Crystal record: CoNiCuGa2 (P3m1)

CoNiCuGa2 was derived from CoNiCuAl2 (P3m1; itself made from Cu2Al3 by substitution) by replacing Al by Ga.

r2SCAN: meta-GGA DFT (our DFT code), gave the structure
HSE06: hybrid DFT (our DFT code), relaxed for itself
PBEsol: plane-wave DFT (our DFT code), relaxed for itself
RPA@r2SCAN: random-phase approximation (VASP), at the r2SCAN geometry

Computing times, on virtual CPUs of a shared AMD EPYC server
Method | k-points | One run
r2SCAN (our DFT code) | 11×11×8 | 60 s on 1 CPU
PBEsol (our DFT code) | 11×11×8 | 41 s on 1 CPU
OFR2 (VASP) | 11×11×8 | not given
LAK (VASP) | 11×11×8 | not given
HSE06 (our DFT code) | 9×9×7 | 63 s on 4 CPUs
HSE12s+SOC (our DFT code) | 9×9×7 | 4.9 min on 16 CPUs
RPA@r2SCAN (VASP) | n/a | not given
One run is the wall time to compute the 5-atom cell from scratch, at fixed geometry with those k-points, plus any analysis of its bands, orbitals and charges, which differs between methods. The RPA's time for a cell covers about twenty starts of its program, on the primitive cell and several k-meshes, which count as one run.

The properties listed below are for a state with no moment on Co or Ni. The RPA's numerical error is about 5 meV per atom in a crystal with a clear gap and 15 in one without, or at times three times that, so it doesn't resolve smaller differences. Its formation energies count from magnetic elements whose own energies can be 0.1 to 0.2 eV per atom off. HSE06 tends to make a metal's bands too wide and its moments too large, so a GGA is often nearer to measurement. The density of states is a broadened average over interpolated bands, and can be 20% or more from the value at the Fermi level itself. A review of the runs doubts the density of states and volume per atom from HSE12s+SOC (our DFT code), as this method may have relaxed the cell to another structure than the given one. A review of the runs doubts the density of states and volume per atom from HSE12s+SOC (our DFT code), as the cell may not be fully relaxed.

The crystal is trigonal (P3m1). Its primitive cell in POSCAR format:
CoNiCuGa2
1.0
0 3.4019 1.9641
0 -3.4019 1.9641
4.8845 0 0
Ga Co Ni Cu
2 1 1 1
Direct
0 0 0.1698
0.6667 0.3333 0.5766
0.3333 0.6667 0.342
0.6667 0.3333 0.0731
0.3333 0.6667 0.8385

Property | Method and value
Formation energy (eV/atom) | r2SCAN gives −0.095, HSE06 gives −0.002, PBEsol gives −0.176, RPA@r2SCAN gives −0.126
Volume per atom (Å³) | r2SCAN gives 13.05, HSE06 gives 13.16, PBEsol gives 12.95
Bulk modulus (GPa) | HSE06 gives 143, PBEsol gives 154
Density of states at E_F (states/eV per atom) | r2SCAN gives 0.60, HSE06 gives 0.40, PBEsol gives 0.62
Shear modulus (GPa) | HSE06 gives 50, PBEsol gives 55
Debye temperature from elasticity (K) | HSE06 gives 353, PBEsol gives 369

It has no band gap in r2SCAN, and the states at the Fermi level are mainly Co d and Ga p. It has none in HSE06 either.

At 0 K, r2SCAN finds no imaginary vibration at the zone centre.